Relaxed structures: TiTaAl6

One point defect at a time was put into TiTaAl6: Al vacancy (next to 8 Al and 4 Ta); Ti vacancy; Ta vacancy. The perfect cell has 32 atoms. Its lattice was held, and the atoms relaxed.

A neutral Al vacancy (next to 8 Al and 4 Ta) in TiTaAl6 (P4/mmm), 32-atom cell, relaxed in r2SCAN (VASP):
{"group": "I4/mmm", "cell": {"a": 7.648, "c": 17.103}, "sites": [["Al", "2a", 0, 0, 0], ["Al", "4c", 0, 0.5, 0], ["Al", "8f", 0.25, 0.25, 0.25], ["Al", "16n", 0, 0.247, 0.3777], ["Al", "16n", 0, 0.2508, 0.1251], ["Ta", "8h", 0.2476, 0.2476, 0], ["Ti", "4d", 0, 0.5, 0.25], ["Ti", "4e", 0, 0, 0.251]]}

A neutral Al vacancy (next to 8 Al and 4 Ta) in TiTaAl6 (P4/mmm), 32-atom cell, relaxed in PBEsol (VASP):
{"group": "I4/mmm", "cell": {"a": 7.64, "c": 17.093}, "sites": [["Al", "2b", 0, 0, 0.5], ["Al", "4c", 0, 0.5, 0], ["Al", "8f", 0.25, 0.25, 0.25], ["Al", "16n", 0, 0.2466, 0.1222], ["Al", "16n", 0, 0.251, 0.3747], ["Ta", "8h", 0.2478, 0.2478, 0.5], ["Ti", "4d", 0, 0.5, 0.25], ["Ti", "4e", 0, 0, 0.249]]}

A neutral Ti vacancy in TiTaAl6 (P4/mmm), 32-atom cell, relaxed in r2SCAN (VASP):
{"group": "I4/mmm", "cell": {"a": 7.648, "c": 17.103}, "sites": [["Al", "4d", 0, 0.5, 0.25], ["Al", "4e", 0, 0, 0.253], ["Al", "8h", 0.2396, 0.2396, 0.5], ["Al", "16n", 0, 0.248, 0.1237], ["Al", "16n", 0, 0.2555, 0.3745], ["Ta", "8f", 0.25, 0.25, 0.25], ["Ti", "2a", 0, 0, 0], ["Ti", "4c", 0, 0.5, 0]]}

A neutral Ti vacancy in TiTaAl6 (P4/mmm), 32-atom cell, relaxed in PBEsol (VASP):
{"group": "I4/mmm", "cell": {"a": 7.64, "c": 17.093}, "sites": [["Al", "4d", 0, 0.5, 0.25], ["Al", "4e", 0, 0, 0.2476], ["Al", "8h", 0.2393, 0.2393, 0], ["Al", "16n", 0, 0.248, 0.3766], ["Al", "16n", 0, 0.2555, 0.1256], ["Ta", "8f", 0.25, 0.25, 0.25], ["Ti", "2b", 0, 0, 0.5], ["Ti", "4c", 0, 0.5, 0]]}
